Crystal record: SrTiNiAs2 (I-4m2)

SrTiNiAs2 was derived from SrVNiAs2 (I-4m2) by replacing V by Ti.

How was it computed?
We optimised the atoms and lattice with plane-wave PBEsol in VASP, keeping the symmetry. For comparison we relaxed it with the machine-learned potential MACE-MPA-0, r2SCAN (our DFT code) and LDA (our DFT code).

Computing times, on virtual CPUs of a shared AMD EPYC server
Method | k-points | One run
PBEsol (VASP) | 10×10×10 | not given
LDA (our DFT code) | 10×10×10 | 1.7 min on 1 CPU
rMS-RPBEl (VASP) | 10×10×10 | not given
r2SCAN (our DFT code) | 10×10×10 | 42 s on 1 CPU
HSE06 (our DFT code) | 8×8×8 | 70 s on 6 CPUs
HISS (our DFT code) | 8×8×8 | 72 s on 6 CPUs
HSE06 (VASP) | 8×8×8 | not given
MACE-MPA-0 | n/a | under 1 s on 1 CPU
PBEsol+DMFT (w2dynamics) | 10×10×10 | not given
One run is the wall time to compute the 5-atom cell from scratch, at fixed geometry with those k-points, plus any analysis of its bands, orbitals and charges, which differs between methods. HSE06 (VASP) takes its exact exchange from every second k-point along each axis. DMFT's k-points and times are for primitive cells, which can have fewer atoms, and one run covers its bands and all the iterations of its loop.

The properties listed below are for a state with no moment on Ni. The density of states is a broadened average over interpolated bands, and can be 20% or more from the value at the Fermi level itself.

Where are the atoms?
The crystal is tetragonal (I-4m2). Its primitive cell in POSCAR format:
SrTiNiAs2
1.0
0 -3.9523 0
-3.9523 0 0
1.9762 -1.9762 -6.2794
Ti Ni As Sr
1 1 2 1
Direct
0.25 0.25 0.5
0.75 0.75 0.5
0.3655 0.6345 0.2691
0.6345 0.3655 0.7309
0 0 0

What does the calculation predict?
Property | PBEsol | MACE-MPA-0 | r2SCAN | LDA
Formation energy (eV/atom) | −0.906 | −0.879 | −1.016 | −0.943
Volume per atom (Å³) | 19.62 | 20.57 | 20.31 | 18.90
Bulk modulus (GPa) | n/a | 68 | 71 | n/a
Density of states at E_F (states/eV per atom) | 0.23 | n/a | 0.18 | 0.22
Shear modulus (GPa) | n/a | 29 | 30 | n/a
Debye temperature from elasticity (K) | n/a | 277 | 282 | n/a
Highest phonon at Γ (cm⁻¹) | n/a | 252 | 316 | n/a

It has no band gap in PBEsol, and the states at the Fermi level are mainly Ti d and Ni d. Dynamical mean-field theory (PBEsol+DMFT in w2dynamics; U = 8.5 eV and J = 0.93 eV on Ni d; U = 3.7 eV and J = 0.57 eV on Ti d; a static U of 2 eV on As p) describes the paramagnet at 600 K. Such results depend on U and J, and some true Mott insulators stay metals. The paramagnet is a Fermi liquid. It has a mass enhancement of 1.3 and no large unscreened d moment.

What is known of its stability?
At 0 K, r2SCAN finds no imaginary vibration at the zone centre, though MACE-MPA-0 finds a vibration that is very soft or unstable.